Relaxed structures: Ta2CrRu

One point defect at a time was put into Ta2CrRu: Cr vacancy; Ru vacancy; Ru-on-Ta antisite. The perfect cell has 32 atoms. Its lattice was held, and the atoms relaxed.

A neutral Cr vacancy in Ta2CrRu (Fm-3m), 32-atom cell, relaxed in r2SCAN (our DFT code):
{"group": "Fm-3m", "cell": {"a": 12.471}, "sites": [["Cr", "4b", 0, 0, 0.5], ["Cr", "24d", 0, 0.25, 0.25], ["Ru", "8c", 0.25, 0.25, 0.25], ["Ru", "24e", 0, 0, 0.2497], ["Ta", "32f", 0.1239, 0.1239, 0.1239], ["Ta", "32f", 0.1251, 0.1251, 0.3749]]}

A neutral Cr vacancy in Ta2CrRu (Fm-3m), 32-atom cell, relaxed in PBEsol (VASP):
{"group": "Fm-3m", "cell": {"a": 12.402}, "sites": [["Cr", "4b", 0, 0, 0.5], ["Cr", "24d", 0, 0.25, 0.25], ["Ru", "8c", 0.25, 0.25, 0.25], ["Ru", "24e", 0, 0, 0.2499], ["Ta", "32f", 0.1238, 0.1238, 0.1238], ["Ta", "32f", 0.1251, 0.1251, 0.3749]]}

A neutral Cr vacancy in Ta2CrRu (Fm-3m), 32-atom cell, relaxed in LDA (our DFT code):
{"group": "Fm-3m", "cell": {"a": 12.308}, "sites": [["Cr", "4b", 0, 0, 0.5], ["Cr", "24d", 0, 0.25, 0.25], ["Ru", "8c", 0.25, 0.25, 0.25], ["Ru", "24e", 0, 0, 0.2499], ["Ta", "32f", 0.1239, 0.1239, 0.1239], ["Ta", "32f", 0.1251, 0.1251, 0.3749]]}

A neutral Ru vacancy in Ta2CrRu (Fm-3m), 32-atom cell, relaxed in r2SCAN (our DFT code):
{"group": "Fm-3m", "cell": {"a": 12.471}, "sites": [["Cr", "8c", 0.25, 0.25, 0.25], ["Cr", "24e", 0, 0, 0.2498], ["Ru", "4a", 0, 0, 0], ["Ru", "24d", 0, 0.25, 0.25], ["Ta", "32f", 0.1216, 0.1216, 0.3784], ["Ta", "32f", 0.1259, 0.1259, 0.1259]]}

A neutral Ru vacancy in Ta2CrRu (Fm-3m), 32-atom cell, relaxed in PBEsol (VASP):
{"group": "Fm-3m", "cell": {"a": 12.402}, "sites": [["Cr", "8c", 0.25, 0.25, 0.25], ["Cr", "24e", 0, 0, 0.2497], ["Ru", "4a", 0, 0, 0], ["Ru", "24d", 0, 0.25, 0.25], ["Ta", "32f", 0.1216, 0.1216, 0.3784], ["Ta", "32f", 0.1258, 0.1258, 0.1258]]}

A neutral Ru vacancy in Ta2CrRu (Fm-3m), 32-atom cell, relaxed in LDA (our DFT code):
{"group": "Fm-3m", "cell": {"a": 12.308}, "sites": [["Cr", "8c", 0.25, 0.25, 0.25], ["Cr", "24e", 0, 0, 0.2498], ["Ru", "4a", 0, 0, 0], ["Ru", "24d", 0, 0.25, 0.25], ["Ta", "32f", 0.1216, 0.1216, 0.3784], ["Ta", "32f", 0.1258, 0.1258, 0.1258]]}

A neutral Ru-on-Ta antisite in Ta2CrRu (Fm-3m), 32-atom cell, relaxed in r2SCAN (our DFT code):
{"group": "F-43m", "cell": {"a": 12.471}, "sites": [["Cr", "16e", 0.1239, 0.1239, 0.1239], ["Cr", "16e", 0.1244, 0.1244, 0.6244], ["Ru", "4a", 0, 0, 0], ["Ru", "16e", 0.1257, 0.1257, 0.3743], ["Ru", "16e", 0.1271, 0.1271, 0.8729], ["Ta", "4b", 0, 0, 0.5], ["Ta", "4c", 0.25, 0.25, 0.25], ["Ta", "4d", 0.25, 0.25, 0.75], ["Ta", "24f", 0, 0, 0.2454], ["Ta", "24g", 0, 0.25, 0.25]]}

A neutral Ru-on-Ta antisite in Ta2CrRu (Fm-3m), 32-atom cell, relaxed in PBEsol (VASP):
{"group": "F-43m", "cell": {"a": 12.402}, "sites": [["Cr", "16e", 0.1241, 0.1241, 0.1241], ["Cr", "16e", 0.1245, 0.1245, 0.6245], ["Ru", "4a", 0, 0, 0], ["Ru", "16e", 0.1256, 0.1256, 0.3744], ["Ru", "16e", 0.1272, 0.1272, 0.8728], ["Ta", "4b", 0, 0, 0.5], ["Ta", "4c", 0.25, 0.25, 0.25], ["Ta", "4d", 0.25, 0.25, 0.75], ["Ta", "24f", 0, 0, 0.2454], ["Ta", "24g", 0.0002, 0.25, 0.25]]}

A neutral Ru-on-Ta antisite in Ta2CrRu (Fm-3m), 32-atom cell, relaxed in LDA (our DFT code):
{"group": "F-43m", "cell": {"a": 12.308}, "sites": [["Cr", "16e", 0.1244, 0.1244, 0.1244], ["Cr", "16e", 0.1245, 0.1245, 0.6245], ["Ru", "4a", 0, 0, 0], ["Ru", "16e", 0.1256, 0.1256, 0.3744], ["Ru", "16e", 0.1273, 0.1273, 0.8727], ["Ta", "4b", 0, 0, 0.5], ["Ta", "4c", 0.25, 0.25, 0.25], ["Ta", "4d", 0.25, 0.25, 0.75], ["Ta", "24f", 0, 0, 0.2451], ["Ta", "24g", 0.0003, 0.25, 0.25]]}
